Relaxed structures: LiBa5Nb4O15

One point defect at a time was put into LiBa5Nb4O15: O vacancy (site 3 of 3); Nb vacancy (6-fold site); Nb interstitial. The perfect cell has 25 atoms. Its lattice was held, and the atoms relaxed.

A neutral O vacancy (site 3 of 3) in LiBa5Nb4O15 (R-3m), 25-atom cell, relaxed in r2SCAN:
24
Lattice="5.8029 0 0 -2.9014 -5.0254 0 0 3.3503 -11.9163" pbc="T T T"
Li 2.879 -1.662 -11.875
Ba -0.01 0.006 -10.738
O 2.886 0.077 -10.602
O 1.508 2.479 -10.638
O 4.278 2.487 -10.602
Nb 2.889 1.683 -9.595
Ba 2.889 -1.668 -8.46
O -0.042 -1.644 -8.284
O 4.343 0.843 -8.274
O 1.403 0.858 -8.284
Nb -0.016 0.009 -7.129
O 1.507 -0.87 -6.063
Ba -0.016 -3.341 -5.975
O -1.417 -0.843 -5.933
O 0.021 1.649 -5.933
Nb 2.855 -1.648 -4.773
O 1.532 -2.519 -3.629
O 2.948 -0.068 -3.629
Ba 0.006 -0.003 -3.5
Nb 0.035 -3.371 -2.249
O -1.414 -4.123 -1.364
O -0.038 -1.74 -1.364
O 1.445 -4.184 -1.314
Ba 2.904 -1.677 -1.054

A neutral O vacancy (site 3 of 3) in LiBa5Nb4O15 (R-3m), 25-atom cell, relaxed in PBEsol:
24
Lattice="5.762 0 0 -2.881 -4.99 0 0 3.3267 -11.8326" pbc="T T T"
Li 2.872 -1.658 -11.79
Ba -0.01 0.006 -10.664
O 1.496 2.463 -10.585
O 2.875 0.061 -10.534
O 4.265 2.47 -10.534
Nb 2.87 1.67 -9.519
Ba 2.873 -1.658 -8.431
O -0.042 -1.639 -8.229
O 4.306 0.841 -8.206
O 1.399 0.856 -8.229
Nb -0.013 0.008 -7.074
O 1.497 -0.864 -6.005
O -1.408 -0.845 -5.872
O 0.028 1.642 -5.872
Ba 2.877 1.665 -5.949
Nb 2.831 -1.635 -4.769
O 1.49 -2.5 -3.6
O 2.91 -0.04 -3.6
Ba 0.009 -0.005 -3.462
Nb 0.055 -3.358 -2.242
O -1.424 -4.084 -1.364
O -0.056 -1.715 -1.364
O 1.431 -4.153 -1.27
Ba 2.893 -1.671 -1.03

A neutral O vacancy (site 3 of 3) in LiBa5Nb4O15 (R-3m), 25-atom cell, relaxed in r2SCAN+rVV10:
24
Lattice="5.7829 0 0 -2.8914 -5.0081 0 0 3.3388 -11.8697" pbc="T T T"
Li 2.871 -1.658 -11.836
Ba -0.01 0.006 -10.704
O 2.878 0.069 -10.567
O 1.5 2.473 -10.604
O 4.271 2.481 -10.567
Nb 2.881 1.676 -9.562
Ba 2.882 -1.664 -8.43
O -0.039 -1.642 -8.253
O 1.403 0.855 -8.253
O 4.329 0.839 -8.242
Nb -0.011 0.006 -7.102
O 1.506 -0.87 -6.038
Ba -0.01 -3.333 -5.95
O -1.409 -0.843 -5.904
O 0.025 1.642 -5.904
Nb 2.852 -1.646 -4.75
O 1.518 -2.509 -3.61
O 2.932 -0.06 -3.61
Ba 0.005 -0.003 -3.485
Nb 0.028 -3.355 -2.24
O 1.435 -4.167 -1.301
O -1.42 -4.108 -1.35
O -0.044 -1.725 -1.35
Ba 2.889 -1.668 -1.053

A neutral Nb vacancy (6-fold site) in LiBa5Nb4O15 (R-3m), 25-atom cell, relaxed in r2SCAN:
24
Lattice="5.8029 0 0 -2.9014 -5.0254 0 0 3.3503 -11.9163" pbc="T T T"
Li 2.901 -1.675 -11.865
Ba 0 0 -10.755
O 2.901 0.063 -10.662
O 1.506 2.481 -10.662
O 4.297 2.481 -10.662
Nb 2.901 1.675 -9.641
O 0 -1.681 -8.407
O 1.456 0.84 -8.407
O 4.347 0.84 -8.407
Ba 2.901 -1.675 -8.273
Nb 0 0 -7.111
O -1.38 -0.796 -6.13
O 1.38 -0.796 -6.13
O 0 1.593 -6.13
Ba 0 -3.35 -5.797
Ba 0 0 -3.596
O -1.341 -2.576 -3.484
O 1.341 -2.576 -3.484
O 2.901 0.126 -3.484
Nb 0 -3.35 -2.22
Ba 2.901 -1.675 -1.258
O -1.42 -4.17 -1.191
O 1.42 -4.17 -1.191
O 0 -1.71 -1.191

A neutral Nb vacancy (6-fold site) in LiBa5Nb4O15 (R-3m), 25-atom cell, relaxed in PBEsol:
24
Lattice="5.762 0 0 -2.881 -4.99 0 0 3.3267 -11.8326" pbc="T T T"
Li 2.881 -1.663 -11.767
Ba 0 0 -10.704
O 2.881 0.052 -10.591
O 1.485 2.469 -10.591
O 4.277 2.469 -10.591
Nb 2.881 1.663 -9.574
O 0 -1.667 -8.342
O 1.444 0.834 -8.342
O 4.318 0.834 -8.342
Ba 2.881 -1.663 -8.209
Nb 0 0 -7.058
O -1.38 -0.797 -6.071
O 1.38 -0.797 -6.071
O 0 1.594 -6.071
Ba 0 -3.327 -5.755
Ba 0 0 -3.567
O -1.36 -2.541 -3.454
O 1.36 -2.541 -3.454
O 2.881 0.093 -3.454
Nb 0 -3.327 -2.271
Ba 2.881 -1.663 -1.27
O -1.41 -4.141 -1.177
O 1.41 -4.141 -1.177
O 0 -1.699 -1.177

A neutral Nb vacancy (6-fold site) in LiBa5Nb4O15 (R-3m), 25-atom cell, relaxed in r2SCAN+rVV10:
24
Lattice="5.7829 0 0 -2.8914 -5.0081 0 0 3.3388 -11.8697" pbc="T T T"
Li 2.891 -1.669 -11.813
Ba 0 0 -10.725
O 2.891 0.056 -10.622
O 1.495 2.476 -10.622
O 4.288 2.476 -10.622
Nb 2.891 1.669 -9.605
O 0 -1.675 -8.367
O 1.451 0.838 -8.367
O 4.332 0.838 -8.367
Ba 2.891 -1.669 -8.245
Nb 0 0 -7.079
O -1.379 -0.796 -6.092
O 1.379 -0.796 -6.092
O 0 1.592 -6.092
Ba 0 -3.339 -5.784
Ba 0 0 -3.584
O -1.353 -2.558 -3.47
O 1.353 -2.558 -3.47
O 2.891 0.107 -3.47
Nb 0 -3.339 -2.249
Ba 2.891 -1.669 -1.258
O -1.416 -4.156 -1.185
O 1.416 -4.156 -1.185
O 0 -1.704 -1.185

A neutral Nb interstitial in LiBa5Nb4O15 (R-3m), 25-atom cell, relaxed in r2SCAN:
26
Lattice="5.8029 0 0 -2.9014 -5.0254 0 0 3.3503 -11.9163" pbc="T T T"
Nb -2.653 -1.532 -11.829
O 3.162 0.18 -10.775
O 1.737 2.648 -10.775
Ba 0.184 0.106 -10.643
O 4.655 2.688 -10.464
Nb 3.061 1.767 -9.476
O 1.553 0.897 -8.369
O 0.088 -1.62 -8.288
Ba 3.038 -1.596 -8.266
O 4.444 0.886 -8.288
Nb 0.095 0.055 -7.138
O -2.813 -3.305 -5.974
Ba 0.063 -3.314 -5.961
O 1.534 -0.783 -5.974
O -1.362 -0.787 -5.932
Nb 2.947 -1.649 -4.807
O 1.415 -2.533 -3.672
O -1.45 -2.509 -3.582
Ba -0.036 -0.021 -3.611
O 2.905 -0.001 -3.582
Nb -0.061 -3.386 -2.406
Ba 2.518 -1.897 -1.548
O -1.449 -4.187 -1.275
O 1.424 -4.27 -1.065
O -0.084 -1.657 -1.065
Li 4.099 -0.984 -0.144

A neutral Nb interstitial in LiBa5Nb4O15 (R-3m), 25-atom cell, relaxed in PBEsol:
26
Lattice="5.762 0 0 -2.881 -4.99 0 0 3.3267 -11.8326" pbc="T T T"
Nb -2.65 -1.53 -11.764
O 3.154 0.191 -10.723
O 1.743 2.636 -10.723
Ba 0.189 0.109 -10.569
O 4.647 2.683 -10.356
Nb 3.041 1.756 -9.404
O 1.538 0.888 -8.321
O 0.081 -1.612 -8.226
Ba 3.024 -1.58 -8.199
O 4.406 0.876 -8.226
Nb 0.096 0.056 -7.09
O -2.788 -3.279 -5.936
Ba 0.065 -3.289 -5.917
O -1.347 -0.778 -5.888
O 1.529 -0.775 -5.936
Nb 2.931 -1.635 -4.777
O 1.405 -2.516 -3.654
O -1.432 -2.488 -3.561
Ba -0.034 -0.02 -3.593
O 2.891 0.004 -3.561
Nb -0.054 -3.358 -2.384
Ba 2.512 -1.876 -1.57
O -1.452 -4.165 -1.288
O 1.405 -4.24 -1.054
O -0.088 -1.653 -1.054
Li 3.999 -1.018 -0.054

A neutral Nb interstitial in LiBa5Nb4O15 (R-3m), 25-atom cell, relaxed in r2SCAN+rVV10:
26
Lattice="5.7829 0 0 -2.8914 -5.0081 0 0 3.3388 -11.8697" pbc="T T T"
Nb -2.651 -1.53 -11.79
O 3.157 0.186 -10.745
O 1.74 2.641 -10.745
Ba 0.185 0.107 -10.602
O 4.649 2.684 -10.409
Nb 3.051 1.761 -9.438
O 0.085 -1.616 -8.255
O 1.547 0.893 -8.34
O 4.426 0.882 -8.255
Ba 3.031 -1.589 -8.231
Nb 0.096 0.055 -7.111
O -2.801 -3.293 -5.952
O 1.53 -0.779 -5.952
Ba 0.064 -3.302 -5.936
O -1.355 -0.783 -5.908
Nb 2.939 -1.642 -4.789
O 1.411 -2.524 -3.66
O -1.442 -2.498 -3.57
Ba -0.033 -0.019 -3.597
O 2.899 0.001 -3.57
Nb -0.058 -3.372 -2.395
Ba 2.518 -1.885 -1.547
O -1.452 -4.177 -1.282
O 1.411 -4.261 -1.058
O -0.093 -1.656 -1.058
Li 4.062 -0.994 -0.111
